Relaxed structures: WMo2AlN4

Films of WMo2AlN4 with (11-20) faces were cut to different thicknesses. Each has the bulk's composition, and bare surfaces. Indices refer to the conventional cell of the ordered crystal (P3m1). The in-plane lattice was held at the bulk's, and all atoms relaxed.

The (11-20) surface of WMo2AlN4 (P3m1), 4.4 Å film, relaxed in r2SCAN:
24
Lattice="11.9405 0 0 0 5.1459 0 0 0 15.9577" pbc="T T F"
N 5.996 0.922 6.211
N 8.989 4.283 6.235
N 3.128 4.292 6.406
N 0.301 0.912 6.486
Al 2.095 0.65 6.615
W 5.017 4.404 6.733
Mo 7.927 0.707 6.757
Mo 10.899 4.522 6.858
W 5.095 1.392 7.979
N 3.015 1.655 7.979
Mo 11.236 1.73 7.979
N 9.152 1.853 7.979
N 6.127 3.187 7.979
Al 2.375 3.403 7.979
N 0.508 3.47 7.979
Mo 8.119 3.678 7.979
Mo 10.899 4.522 9.099
Mo 7.927 0.707 9.201
W 5.017 4.404 9.225
Al 2.095 0.65 9.343
N 0.301 0.912 9.472
N 3.128 4.292 9.552
N 5.996 0.922 9.747
N 8.989 4.283 9.723

The (11-20) surface of WMo2AlN4 (P3m1), 4.4 Å film, relaxed in PBEsol:
24
Lattice="11.9151 0 0 0 5.1231 0 0 0 15.9577" pbc="T T F"
N 5.99 0.922 6.229
N 8.971 4.264 6.233
N 3.142 4.267 6.396
N 0.273 0.911 6.495
Al 2.079 0.635 6.615
W 5.025 4.366 6.739
Mo 7.911 0.71 6.759
Mo 10.854 4.51 6.854
W 5.077 1.414 7.979
N 3.009 1.634 7.979
Mo 11.201 1.744 7.979
N 9.138 1.845 7.979
N 6.15 3.152 7.979
Al 2.384 3.388 7.979
N 0.49 3.482 7.979
Mo 8.104 3.65 7.979
Mo 10.854 4.51 9.104
Mo 7.911 0.71 9.199
W 5.025 4.366 9.219
Al 2.079 0.635 9.343
N 0.273 0.911 9.463
N 3.142 4.267 9.562
N 5.99 0.922 9.729
N 8.971 4.264 9.724

The (11-20) surface of WMo2AlN4 (P3m1), 5.9 Å film, relaxed in r2SCAN:
32
Lattice="11.9405 0 0 0 5.1459 0 0 0 17.4366" pbc="T T F"
N 9.224 4.338 6.251
N 6.012 0.738 6.371
N 0.246 0.902 6.442
N 3.034 4.309 6.446
Al 2.038 0.672 6.603
Mo 7.945 0.613 6.668
W 4.917 4.334 6.828
Mo 11.033 4.545 6.806
N 9.018 1.864 7.713
N 2.853 1.648 7.895
N 6.249 3.255 7.944
N 0.359 3.443 7.943
Al 2.3 3.391 7.921
W 5.004 1.598 8.035
Mo 11.081 1.768 8.007
Mo 8.241 3.75 8.021
Mo 8.241 1.177 9.416
W 5.004 4.171 9.401
Mo 11.081 4.341 9.43
N 6.249 0.682 9.492
Al 2.3 0.818 9.516
N 0.359 0.87 9.493
N 2.853 4.221 9.542
N 9.018 4.437 9.724
W 4.917 1.761 10.609
Mo 11.033 1.972 10.631
Al 2.038 3.245 10.834
Mo 7.945 3.186 10.768
N 3.034 1.736 10.991
N 0.246 3.474 10.995
N 6.012 3.311 11.066
N 9.224 1.765 11.186

The (11-20) surface of WMo2AlN4 (P3m1), 5.9 Å film, relaxed in PBEsol:
32
Lattice="11.9151 0 0 0 5.1231 0 0 0 17.4366" pbc="T T F"
N 5.983 0.764 6.346
N 9.156 4.353 6.297
N 3.064 4.272 6.432
N 0.231 0.884 6.465
Al 2.03 0.645 6.607
Mo 7.9 0.65 6.68
W 4.939 4.307 6.814
Mo 10.981 4.511 6.832
N 9.024 1.865 7.717
N 2.888 1.624 7.886
N 6.231 3.227 7.943
Al 2.313 3.368 7.922
W 5.001 1.574 8.031
Mo 11.06 1.785 8.002
N 0.371 3.442 7.952
Mo 8.191 3.714 8.049
Mo 8.191 1.152 9.388
W 5.001 4.135 9.406
Mo 11.06 4.346 9.435
N 6.231 0.665 9.493
Al 2.313 0.806 9.514
N 0.371 0.881 9.485
N 2.888 4.186 9.55
N 9.024 4.426 9.719
W 4.939 1.746 10.622
Mo 10.981 1.95 10.605
Al 2.03 3.207 10.829
Mo 7.9 3.212 10.756
N 3.064 1.711 11.004
N 0.231 3.446 10.971
N 9.156 1.791 11.139
N 5.983 3.325 11.09

The (11-20) surface of WMo2AlN4 (P3m1), 7.4 Å film, relaxed in r2SCAN:
40
Lattice="11.9405 0 0 0 5.1459 0 0 0 18.9154" pbc="T T F"
N 9.192 4.339 6.271
N 6.065 0.835 6.374
N 0.247 0.888 6.358
N 3.059 4.345 6.381
Al 2.044 0.699 6.529
Mo 7.989 0.677 6.767
W 4.932 4.434 6.772
Mo 11.035 4.535 6.764
N 2.837 1.685 7.841
N 9.162 1.805 7.927
N 0.341 3.408 7.857
Al 2.272 3.423 7.867
Mo 8.115 3.561 7.893
W 4.969 1.606 7.989
Mo 11.165 1.666 7.997
N 6.114 3.311 7.961
N 0.372 0.894 9.458
Al 2.325 0.868 9.458
N 6.102 0.919 9.458
Mo 8.103 0.864 9.458
N 2.781 4.227 9.458
W 4.911 4.226 9.458
N 9.093 4.198 9.458
Mo 11.123 4.288 9.458
W 4.969 1.606 10.927
Mo 11.165 1.666 10.919
N 9.162 1.805 10.988
N 6.114 3.311 10.955
Al 2.272 3.423 11.048
Mo 8.115 3.561 11.022
N 2.837 1.685 11.074
N 0.341 3.408 11.058
Mo 7.989 0.677 12.149
W 4.932 4.434 12.144
Mo 11.035 4.535 12.151
Al 2.044 0.699 12.386
N 6.065 0.835 12.541
N 3.059 4.345 12.534
N 0.247 0.888 12.558
N 9.192 4.339 12.644

The (11-20) surface of WMo2AlN4 (P3m1), 7.4 Å film, relaxed in PBEsol:
40
Lattice="11.9151 0 0 0 5.1231 0 0 0 18.9154" pbc="T T F"
N 9.144 4.318 6.315
N 6.055 0.849 6.359
N 0.229 0.882 6.382
N 3.083 4.323 6.366
Al 2.039 0.693 6.526
Mo 7.956 0.678 6.775
W 4.952 4.406 6.765
Mo 10.987 4.505 6.79
N 2.859 1.679 7.837
N 0.344 3.405 7.876
Al 2.28 3.418 7.862
Mo 8.082 3.505 7.922
W 4.966 1.596 7.967
Mo 11.137 1.676 7.994
N 9.141 1.771 7.96
N 6.093 3.301 7.99
N 0.364 0.904 9.458
Al 2.317 0.875 9.458
N 6.068 0.926 9.458
Mo 8.052 0.853 9.458
N 2.809 4.211 9.458
W 4.909 4.226 9.458
N 9.09 4.179 9.458
Mo 11.106 4.277 9.458
W 4.966 1.596 10.948
Mo 11.137 1.676 10.921
N 6.093 3.301 10.925
N 9.141 1.771 10.955
N 0.344 3.405 11.04
Mo 8.082 3.505 10.993
N 2.859 1.679 11.079
Al 2.28 3.418 11.053
Mo 7.956 0.678 12.14
Mo 10.987 4.505 12.125
W 4.952 4.406 12.151
Al 2.039 0.693 12.39
N 0.229 0.882 12.533
N 3.083 4.323 12.549
N 6.055 0.849 12.556
N 9.144 4.318 12.601
